Ca3MgTe4 (P-43m)

This crystal was modelled from MgTe (F-43m) by replacing 75% of the Mg by Ca in an ordered pattern.

Method
Structure relaxed by r2SCAN in the program VASP. Also run on that structure: G0W0@r2SCAN (VASP).

Computing times, on virtual CPUs of a shared Intel Xeon server
Method | k-points | One run
r2SCAN (VASP) | 4×4×4 | 2.5 min on 1 CPU
HSE06 (VASP) | 2×2×2 | 79 s on 2 CPUs
G0W0@r2SCAN (VASP) | 2×2×2 | 14 min on 16 CPUs
evGW0@r2SCAN (VASP) | 2×2×2 | 6 min on 12 CPUs
One run is the wall time to compute the 8-atom cell from scratch, at fixed geometry with those k-points, plus any analysis of its bands, orbitals and charges, which differs between methods.

The G0W0@r2SCAN gap is rough, as its basis and k-mesh aren't fully converged. Spin-orbit coupling is left out of the properties listed below, though the crystal holds Te. For the thermal conductivity, force constants were fitted to randomly displaced supercells, with k-meshes of their own, for the phonons' Boltzmann equation with three-phonon, four-phonon and isotope scattering. The crystal is perfect, ordered and at its 0 K volume, and conduction and scattering by electrons are left out. With r2SCAN or PBEsol, half of about 90 measured crystals came within a fifth and nine in ten within a factor of 2, not counting the softest and most anharmonic, for which no value is given. Heat that tunnels between modes is added, by Wigner's formula. Where no program gave Born charges under r2SCAN, PBEsol's were used, which in eleven tests changed a value by up to 4%. A random alloy can conduct several times less than an ordered one, and tens of times less if its masses differ widely. A learned potential lacks long-range dipole forces, and is typically 10 to 25% from DFT.

Properties
Method | Band gap (eV) | Formation energy (eV/atom) | Volume per atom (Å³) | Mean lattice thermal conductivity at 300 K (W/(m K))
r2SCAN | 3.01 | −1.474 | 41.64 | 2.69
G0W0@r2SCAN | 4.20 | n/a | n/a | n/a

In r2SCAN the gap is nearly direct in this ordered cell; the valence edge is mainly Te p; the conduction edge is mainly Te s, Ca d and Mg s. The self-consistent evGW0@r2SCAN in the program VASP gives a band gap of 4.27 eV. PBEsol in the program VASP disagrees on the mean lattice thermal conductivity at 300 K, giving 1.34 W/(m K).

Stability
At 0 K, r2SCAN finds no imaginary vibration at the zone centre. Its r2SCAN energy of mixing from MgTe and CaTe in the F-43m structure is +20 meV/atom.

Structure
data_Ca3MgTe4
_symmetry_space_group_name_H-M 'P-43m'
_symmetry_Int_Tables_number 215
_cell_length_a 6.932
_cell_length_b 6.932
_cell_length_c 6.932
_cell_angle_alpha 90
_cell_angle_beta 90
_cell_angle_gamma 90
loop_
_atom_site_label
_atom_site_fract_x
_atom_site_fract_y
_atom_site_fract_z
Ca1 0 0 0.5
Mg1 0.5 0.5 0.5
Te1 0.2645 0.2645 0.2645